Relaxed structures: ZrTaNb2N4

Films of ZrTaNb2N4 with (11-20) faces were cut to different thicknesses. Each has the bulk's composition, and bare surfaces. The in-plane lattice was held at the bulk's, and all atoms relaxed.

ZrTaNb2N4 (P3m1), relaxed in PBEsol:
{"group": "P3m1", "cell": {"a": 2.995, "c": 11.04}, "sites": [["N", "1b", "1/3", "2/3", 0.2436], ["N", "1b", "1/3", "2/3", 0.5071], ["N", "1b", "1/3", "2/3", 0.7501], ["N", "1b", "1/3", "2/3", 0.9989], ["Nb", "1a", 0, 0, 0.8755], ["Nb", "1c", "2/3", "1/3", 0.1244], ["Ta", "1c", "2/3", "1/3", 0.6256], ["Zr", "1a", 0, 0, 0.3747]]}

The (11-20) surface of ZrTaNb2N4 (P3m1), 4.5 Å film, relaxed in PBEsol:
24
Lattice="11.0398 0 0 0 5.1881 0 0 0 15.9954" pbc="T T F"
N 0.031 0.874 6.53
Zr 6.906 2.345 6.5
N 2.751 0.855 6.59
N 5.443 0.852 6.559
N 8.34 0.866 6.561
Ta 4.077 4.598 6.633
Nb 1.377 2.329 6.655
Nb 9.729 4.604 6.667
Ta 4.133 1.853 7.998
Nb 9.66 1.852 7.998
N 0.025 3.428 7.998
N 5.474 3.448 7.998
N 8.27 3.4 7.998
N 2.785 3.486 7.998
Nb 1.358 5.047 7.998
Zr 6.907 5.099 7.998
Nb 1.377 2.329 9.341
Nb 9.729 4.604 9.329
N 2.751 0.855 9.405
N 5.443 0.852 9.437
N 8.34 0.866 9.435
Ta 4.077 4.598 9.363
N 0.031 0.874 9.465
Zr 6.906 2.345 9.495

The (11-20) surface of ZrTaNb2N4 (P3m1), 6.0 Å film, relaxed in PBEsol:
32
Lattice="11.0398 0 0 0 5.1881 0 0 0 17.4931" pbc="T T F"
Zr 6.916 2.353 6.43
N 5.454 0.868 6.547
N 8.341 0.874 6.54
N 2.75 0.846 6.609
N 0.014 0.852 6.594
Ta 4.12 4.589 6.644
Nb 9.689 4.574 6.634
Nb 1.365 2.34 6.657
N 5.452 3.47 7.913
N 8.328 3.451 7.907
Ta 4.128 1.82 7.974
Nb 9.67 1.813 7.975
N 0.017 3.437 7.974
N 2.758 3.457 7.975
Nb 1.368 5.083 7.985
Zr 6.909 5.138 7.969
N 0.017 0.843 9.519
N 2.758 0.863 9.518
Nb 1.368 2.489 9.508
Zr 6.909 2.544 9.524
Ta 4.128 4.414 9.519
Nb 9.67 4.407 9.518
N 5.452 0.876 9.58
N 8.328 0.857 9.586
Ta 4.12 1.995 10.849
Nb 1.365 4.934 10.836
Nb 9.689 1.98 10.859
N 0.014 3.446 10.899
N 2.75 3.44 10.884
N 5.454 3.462 10.946
N 8.341 3.468 10.953
Zr 6.916 4.947 11.063

The (11-20) surface of ZrTaNb2N4 (P3m1), 7.5 Å film, relaxed in PBEsol:
40
Lattice="11.0398 0 0 0 5.1881 0 0 0 18.9908" pbc="T T F"
Zr 6.925 2.337 6.407
N 5.434 0.861 6.531
N 8.361 0.862 6.512
N 0.02 0.869 6.587
N 2.742 0.863 6.614
Ta 4.078 4.584 6.63
Nb 9.744 4.555 6.619
Nb 1.355 2.367 6.662
N 8.331 3.444 7.895
N 5.452 3.466 7.898
Zr 6.915 5.144 7.923
Ta 4.135 1.805 7.995
Nb 9.661 1.788 7.986
N 0.004 3.448 8.019
N 2.763 3.469 8.017
Nb 1.364 5.114 8.006
N 0.006 0.843 9.495
N 2.774 0.872 9.495
N 5.451 0.882 9.495
N 8.325 0.855 9.495
Nb 1.374 2.568 9.495
Zr 6.901 2.571 9.495
Nb 9.655 4.323 9.495
Ta 4.141 4.358 9.495
Ta 4.135 1.805 10.996
Nb 9.661 1.788 11.005
N 0.004 3.448 10.972
N 2.763 3.469 10.974
Nb 1.364 5.114 10.984
N 8.331 3.444 11.096
N 5.452 3.466 11.093
Zr 6.915 5.144 11.068
Nb 1.355 2.367 12.329
N 0.02 0.869 12.404
N 2.742 0.863 12.377
Ta 4.078 4.584 12.361
Nb 9.744 4.555 12.372
N 5.434 0.861 12.46
N 8.361 0.862 12.479
Zr 6.925 2.337 12.584
